Monoclinic YLu7C3N from first principles

This crystal was built from Y8C3N (R-3m) by replacing 87.5% of the Y by Lu in an ordered pattern.

Our DFT code relaxed the cell in r2SCAN, with our DFT code's soft PAW datasets, plane waves to 500 eV, Gaussian smearing of 0.1 eV. A copy was also relaxed with the hybrid HSE06 (our DFT code), PBEsol (our DFT code) and the machine-learned potential PET-MAD-S 1.6.

Computing times, on virtual CPUs of a shared AMD EPYC server
Method | k-points | One run
r2SCAN (our DFT code) | 6×6×6 | 4 min on 2 CPUs
r2SCAN (VASP) | 6×6×6 | not given
PBEsol (our DFT code) | 6×6×6 | 3.5 min on 1 CPU
r2SCAN+SOC (our DFT code) | 6×6×6 | 2.8 min on 6 CPUs
HSE12s (our DFT code) | 6×6×6 | 2.5 min on 12 CPUs
HSE06 (our DFT code) | 6×6×6 | 2.5 min on 12 CPUs
PET-MAD-S 1.6 | n/a | under 1 s on 1 CPU
One run is the wall time to compute the 12-atom cell from scratch, at fixed geometry with those k-points, plus any analysis of its bands, orbitals and charges, which differs between methods.

The formation energy's elemental references include diamond-cubic C. HSE06 tends to make a metal's bands too wide and its moments too large, so a GGA is often nearer to measurement. The density of states is a broadened average over interpolated bands, and can be 20% or more from the value at the Fermi level itself.

Property | Method and value
Formation energy (eV/atom) | r2SCAN gives −0.731, HSE06 gives −0.652, PBEsol gives −0.597, PET-MAD-S 1.6 gives −0.683
Volume per atom (Å³) | r2SCAN gives 20.26, HSE06 gives 20.60, PBEsol gives 19.65, PET-MAD-S 1.6 gives 20.66
Bulk modulus (GPa) | PET-MAD-S 1.6 gives 59
Density of states within 0.4 eV of E_F (states/eV per atom) | r2SCAN gives 0.53, HSE06 gives 0.35, PBEsol gives 0.66

It has no band gap in r2SCAN, and the states at the Fermi level are mainly Lu d. It has none in HSE12s or HSE06 either.

At 0 K, PET-MAD-S 1.6 finds no imaginary vibration at the zone centre.

The crystal is monoclinic (Cm). Its primitive cell in POSCAR format:
YLu7C3N
1.0
3.4797 2.009 5.7941
-3.4822 2.0067 5.7962
-0.0032 -4.0191 5.7962
C N Lu Y
3 1 7 1
Direct
0.0024 0.9979 0.5022
0.5001 0 0
0.0024 0.5022 0.9979
0.4972 0.503 0.503
0.2416 0.2428 0.2428
0.7584 0.757 0.757
0.7415 0.2423 0.7394
0.2584 0.7574 0.2605
0.7415 0.7394 0.2423
0.2584 0.2605 0.7574
0.2441 0.743 0.743
0.754 0.2545 0.2545